Relaxed structures: Au2Al

In Au2Al, every Au atom was replaced by Li, Zn or Pd. Each began in the structure of Au2Al, and the atoms and the lattice relaxed within its symmetry.

Au2Al (C2/m), relaxed in N12 (VASP):
{"group": "C2/m", "cell": {"a": 10.216, "b": 3.25, "c": 6.425, "beta": 109.56}, "sites": [["Al", "4i", 0.1801, 0.5, 0.6414], ["Au", "4i", 0.0555, 0, 0.3239], ["Au", "4i", 0.1424, 0.5, 0.0214]]}

Au2Al (C2/m), relaxed in r2SCAN+SOC (our DFT code):
{"group": "C2/m", "cell": {"a": 10.072, "b": 3.409, "c": 6.303, "beta": 110.2}, "sites": [["Al", "4i", 0.1759, 0.5, 0.6384], ["Au", "4i", 0.0585, 0, 0.3248], ["Au", "4i", 0.1444, 0.5, 0.0248]]}

Au2Al (C2/m), relaxed in HSE06 (our DFT code) (doubtful: it relaxed to a cell whose proportions differ from the given one's by over 8%):
{"group": "C2/m", "cell": {"a": 10.16, "b": 3.241, "c": 6.551, "beta": 109.92}, "sites": [["Al", "4i", 0.1763, 0.5, 0.6479], ["Au", "4i", 0.0555, 0, 0.3273], ["Au", "4i", 0.144, 0.5, 0.0309]]}

Au2Al (C2/m), relaxed in HISS (our DFT code) (doubtful: it relaxed to a cell whose proportions differ from the given one's by over 8%):
{"group": "C2/m", "cell": {"a": 10.126, "b": 3.221, "c": 6.558, "beta": 109.96}, "sites": [["Al", "4i", 0.1757, 0.5, 0.6474], ["Au", "4i", 0.0533, 0, 0.3257], ["Au", "4i", 0.1449, 0.5, 0.034]]}

Li2Al (C2/m), unstable to distortion according to a learned potential, relaxed in r2SCAN (our DFT code):
{"group": "C2/m", "cell": {"a": 10.656, "b": 2.869, "c": 6.874, "beta": 104.13}, "sites": [["Al", "4i", 0.2029, 0.5, 0.6393], ["Li", "4i", 0.025, 0, 0.3185], ["Li", "4i", 0.1439, 0.5, 0.0283]]}

Li2Al (C2/m), unstable to distortion according to a learned potential, relaxed in PBEsol (our DFT code):
{"group": "C2/m", "cell": {"a": 10.573, "b": 2.86, "c": 6.829, "beta": 104.23}, "sites": [["Al", "4i", 0.2017, 0.5, 0.6397], ["Li", "4i", 0.0252, 0, 0.3173], ["Li", "4i", 0.1436, 0.5, 0.0284]]}

Li2Al (C2/m), unstable to distortion according to a learned potential, relaxed in N12 (VASP):
{"group": "C2/m", "cell": {"a": 10.442, "b": 2.805, "c": 6.75, "beta": 104.1}, "sites": [["Al", "4i", 0.1999, 0.5, 0.6377], ["Li", "4i", 0.0253, 0, 0.3151], ["Li", "4i", 0.1434, 0.5, 0.0271]]}

Li2Al (C2/m), unstable to distortion according to a learned potential, relaxed in r2SCAN+SOC (our DFT code):
{"group": "C2/m", "cell": {"a": 10.649, "b": 2.871, "c": 6.875, "beta": 104.18}, "sites": [["Al", "4i", 0.2029, 0.5, 0.6392], ["Li", "4i", 0.0248, 0, 0.3182], ["Li", "4i", 0.144, 0.5, 0.0285]]}

Zn2Al (C2/m), relaxed in r2SCAN (our DFT code):
{"group": "C2/m", "cell": {"a": 9.5, "b": 2.699, "c": 7.79, "beta": 115.4}, "sites": [["Al", "4i", 0.1669, 0.5, 0.5886], ["Zn", "4i", 0.0024, 0, 0.2468], ["Zn", "4i", 0.1658, 0.5, 0.0787]]}

Zn2Al (C2/m), relaxed in PBEsol (our DFT code):
{"group": "C2/m", "cell": {"a": 9.479, "b": 2.688, "c": 7.738, "beta": 114.44}, "sites": [["Al", "4i", 0.1666, 0.5, 0.5905], ["Zn", "4i", 0.0047, 0, 0.2467], ["Zn", "4i", 0.1653, 0.5, 0.0766]]}

Zn2Al (C2/m), relaxed in N12 (VASP):
{"group": "C2/m", "cell": {"a": 9.611, "b": 2.69, "c": 7.844, "beta": 114.37}, "sites": [["Al", "4i", 0.1657, 0.5, 0.591], ["Zn", "4i", 0.0083, 0, 0.2473], ["Zn", "4i", 0.1643, 0.5, 0.0739]]}

Zn2Al (C2/m), relaxed in r2SCAN+SOC (our DFT code):
{"group": "C2/m", "cell": {"a": 9.511, "b": 2.695, "c": 7.784, "beta": 115.29}, "sites": [["Al", "4i", 0.1669, 0.5, 0.5887], ["Zn", "4i", 0.0026, 0, 0.2468], ["Zn", "4i", 0.1659, 0.5, 0.0786]]}

Zn2Al (C2/m), relaxed in HISS (our DFT code):
{"group": "C2/m", "cell": {"a": 9.428, "b": 2.777, "c": 7.935, "beta": 116.54}, "sites": [["Al", "4i", 0.1666, 0.5, 0.5852], ["Zn", "4i", 0.0008, 0, 0.2466], ["Zn", "4i", 0.1672, 0.5, 0.0811]]}

Pd2Al (C2/m), relaxed in r2SCAN (our DFT code):
{"group": "C2/m", "cell": {"a": 9.86, "b": 2.885, "c": 7.043, "beta": 118.59}, "sites": [["Al", "4i", 0.1473, 0.5, 0.6872], ["Pd", "4i", 0.0922, 0, 0.362], ["Pd", "4i", 0.1447, 0.5, 0.0424]]}

Pd2Al (C2/m), relaxed in PBEsol (our DFT code):
{"group": "C2/m", "cell": {"a": 9.861, "b": 2.849, "c": 7.014, "beta": 118.63}, "sites": [["Al", "4i", 0.1483, 0.5, 0.686], ["Pd", "4i", 0.0919, 0, 0.3578], ["Pd", "4i", 0.143, 0.5, 0.0386]]}

Pd2Al (C2/m), relaxed in N12 (VASP):
{"group": "C2/m", "cell": {"a": 9.87, "b": 2.886, "c": 6.992, "beta": 118.66}, "sites": [["Al", "4i", 0.1488, 0.5, 0.686], ["Pd", "4i", 0.0901, 0, 0.3591], ["Pd", "4i", 0.1445, 0.5, 0.0413]]}

Pd2Al (C2/m), relaxed in r2SCAN+SOC (our DFT code):
{"group": "C2/m", "cell": {"a": 9.859, "b": 2.885, "c": 7.042, "beta": 118.57}, "sites": [["Al", "4i", 0.1473, 0.5, 0.6872], ["Pd", "4i", 0.0921, 0, 0.3618], ["Pd", "4i", 0.1446, 0.5, 0.0424]]}

Pd2Al (C2/m), relaxed in HSE06 (our DFT code):
{"group": "C2/m", "cell": {"a": 9.813, "b": 2.927, "c": 6.973, "beta": 118.03}, "sites": [["Al", "4i", 0.1497, 0.5, 0.6896], ["Pd", "4i", 0.0891, 0, 0.3647], ["Pd", "4i", 0.1464, 0.5, 0.0471]]}

Pd2Al (C2/m), relaxed in HISS (our DFT code):
{"group": "C2/m", "cell": {"a": 9.788, "b": 2.938, "c": 6.953, "beta": 118.23}, "sites": [["Al", "4i", 0.1493, 0.5, 0.6905], ["Pd", "4i", 0.0897, 0, 0.3667], ["Pd", "4i", 0.147, 0.5, 0.0485]]}

Zn2Al (C2/m), held on the lattice of Au2Al, relaxed in r2SCAN (our DFT code):
{"group": "C2/m", "cell": {"a": 10.145, "b": 3.421, "c": 6.313, "beta": 110.44}, "sites": [["Al", "4i", 0.1896, 0.5, 0.634], ["Zn", "4i", 0.0268, 0, 0.2984], ["Zn", "4i", 0.1392, 0.5, 0.0297]]}

Zn2Al (C2/m), held on the lattice of Au2Al, relaxed in PBEsol (our DFT code):
{"group": "C2/m", "cell": {"a": 10.008, "b": 3.288, "c": 6.456, "beta": 110.34}, "sites": [["Al", "4i", 0.1891, 0.5, 0.6387], ["Zn", "4i", 0.0291, 0, 0.2996], ["Zn", "4i", 0.1382, 0.5, 0.0255]]}

Zn2Al (C2/m), held on the lattice of Au2Al, relaxed in N12 (VASP):
{"group": "C2/m", "cell": {"a": 10.213, "b": 3.261, "c": 6.411, "beta": 109.58}, "sites": [["Al", "4i", 0.1935, 0.5, 0.6445], ["Zn", "4i", 0.0314, 0, 0.3068], ["Zn", "4i", 0.135, 0.5, 0.0227]]}

Zn2Al (C2/m), held on the lattice of Au2Al, relaxed in r2SCAN+SOC (our DFT code):
{"group": "C2/m", "cell": {"a": 10.07, "b": 3.41, "c": 6.303, "beta": 110.19}, "sites": [["Al", "4i", 0.1888, 0.5, 0.6331], ["Zn", "4i", 0.0266, 0, 0.2975], ["Zn", "4i", 0.1398, 0.5, 0.0304]]}

Zn2Al (C2/m), held on the lattice of Au2Al, relaxed in HISS (our DFT code) (doubtful: it relaxed to a cell whose proportions differ from the given one's by over 8%):
{"group": "C2/m", "cell": {"a": 10.125, "b": 3.221, "c": 6.559, "beta": 109.92}, "sites": [["Al", "4i", 0.1923, 0.5, 0.639], ["Zn", "4i", 0.0285, 0, 0.3035], ["Zn", "4i", 0.1382, 0.5, 0.0249]]}
